Relaxed structures: Hf2Nb2CN3

Biaxial strain was applied to Hf2Nb2CN3 in the (001) plane. Positive strain is tensile. Indices refer to the conventional cell of the ordered crystal (Pm). On the hexagonal axes of the simpler crystal in which C and N aren't told apart, (001) is of the type {0001}. The atoms and the rest of the lattice relaxed, so that the only stress is the imposed one.

Hf2Nb2CN3 (Pm), -0.75% biaxial strain in the (001) plane, relaxed in r2SCAN (VASP):
{"group": "Pm", "cell": {"a": 5.468, "b": 3.144, "c": 5.575, "beta": 109.77}, "sites": [["C", "1b", 0.499, 0.5, 0.9885], ["Hf", "1a", 0.2509, 0, 0.7484], ["Hf", "1b", 0.7498, 0.5, 0.7596], ["N", "1a", 0.0019, 0, 0.9992], ["N", "1a", 0.5037, 0, 0.5138], ["N", "1b", 0.9964, 0.5, 0.5002], ["Nb", "1a", 0.7213, 0, 0.244], ["Nb", "1b", 0.2772, 0.5, 0.2463]]}

Hf2Nb2CN3 (Pm), -0.75% biaxial strain in the (001) plane, relaxed in PBEsol (VASP):
{"group": "Pm", "cell": {"a": 5.434, "b": 3.126, "c": 5.503, "beta": 109.46}, "sites": [["C", "1b", 0.4997, 0.5, 0.9953], ["Hf", "1a", 0.252, 0, 0.7502], ["Hf", "1b", 0.7487, 0.5, 0.7567], ["N", "1a", 0.001, 0, 0.0016], ["N", "1a", 0.5029, 0, 0.5072], ["N", "1b", 0.9976, 0.5, 0.4977], ["Nb", "1a", 0.7307, 0, 0.2445], ["Nb", "1b", 0.2675, 0.5, 0.2468]]}

Hf2Nb2CN3 (Pm), +0.75% biaxial strain in the (001) plane, relaxed in r2SCAN (VASP):
{"group": "Pm", "cell": {"a": 5.535, "b": 3.192, "c": 5.551, "beta": 110.33}, "sites": [["C", "1b", 0.9885, 0.5, 0.4993], ["Hf", "1a", 0.7474, 0, 0.2509], ["Hf", "1b", 0.7601, 0.5, 0.7497], ["N", "1a", 0.5133, 0, 0.5032], ["N", "1a", 0.9989, 0, 0.0024], ["N", "1b", 0.5005, 0.5, 0.9959], ["Nb", "1a", 0.2454, 0, 0.7204], ["Nb", "1b", 0.2458, 0.5, 0.2783]]}

Hf2Nb2CN3 (Pm), +0.75% biaxial strain in the (001) plane, relaxed in PBEsol (VASP):
{"group": "Pm", "cell": {"a": 5.456, "b": 3.174, "c": 5.516, "beta": 110.02}, "sites": [["C", "1b", 0.9953, 0.5, 0.4998], ["Hf", "1a", 0.749, 0, 0.2521], ["Hf", "1b", 0.7573, 0.5, 0.7487], ["N", "1a", 0.0017, 0, 0.0014], ["N", "1a", 0.507, 0, 0.5027], ["N", "1b", 0.4977, 0.5, 0.9972], ["Nb", "1a", 0.2457, 0, 0.7295], ["Nb", "1b", 0.2464, 0.5, 0.2686]]}

Hf2Nb2CN3 (Pm), +1.5% biaxial strain in the (001) plane, relaxed in r2SCAN (VASP):
{"group": "Pm", "cell": {"a": 5.515, "b": 3.215, "c": 5.592, "beta": 110.61}, "sites": [["C", "1b", 0.9887, 0.5, 0.4995], ["Hf", "1a", 0.7469, 0, 0.2509], ["Hf", "1b", 0.7604, 0.5, 0.7496], ["N", "1a", 0.513, 0, 0.503], ["N", "1a", 0.9988, 0, 0.0026], ["N", "1b", 0.5007, 0.5, 0.9956], ["Nb", "1a", 0.2461, 0, 0.72], ["Nb", "1b", 0.2455, 0.5, 0.2787]]}

Hf2Nb2CN3 (Pm), +1.5% biaxial strain in the (001) plane, relaxed in PBEsol (VASP):
{"group": "Pm", "cell": {"a": 5.434, "b": 3.197, "c": 5.557, "beta": 110.29}, "sites": [["C", "1b", 0.9953, 0.5, 0.4998], ["Hf", "1a", 0.7483, 0, 0.2521], ["Hf", "1b", 0.7576, 0.5, 0.7487], ["N", "1a", 0.0017, 0, 0.0017], ["N", "1a", 0.5069, 0, 0.5026], ["N", "1b", 0.4977, 0.5, 0.997], ["Nb", "1a", 0.2464, 0, 0.7288], ["Nb", "1b", 0.2462, 0.5, 0.2693]]}

Hf2Nb2CN3 (Pm), +1.5% biaxial strain in the (001) plane, other dimensions held, relaxed in r2SCAN (VASP):
{"group": "Pm", "cell": {"a": 5.565, "b": 3.215, "c": 5.592, "beta": 110.33}, "sites": [["C", "1b", 0.9878, 0.5, 0.4992], ["Hf", "1a", 0.7469, 0, 0.2509], ["Hf", "1b", 0.7607, 0.5, 0.75], ["N", "1a", 0.514, 0, 0.5033], ["N", "1a", 0.9978, 0, 0.0026], ["N", "1b", 0.5017, 0.5, 0.9955], ["Nb", "1a", 0.2454, 0, 0.7181], ["Nb", "1b", 0.2458, 0.5, 0.2803]]}

Hf2Nb2CN3 (Pm), +1.5% biaxial strain in the (001) plane, other dimensions held, relaxed in PBEsol (VASP):
{"group": "Pm", "cell": {"a": 5.489, "b": 3.197, "c": 5.557, "beta": 110.01}, "sites": [["C", "1b", 0.9947, 0.5, 0.4997], ["Hf", "1a", 0.7488, 0, 0.2523], ["Hf", "1b", 0.7579, 0.5, 0.7488], ["N", "1a", 0.0012, 0, 0.0016], ["N", "1a", 0.5073, 0, 0.5027], ["N", "1b", 0.4984, 0.5, 0.9969], ["Nb", "1a", 0.2456, 0, 0.7277], ["Nb", "1b", 0.2461, 0.5, 0.2702]]}
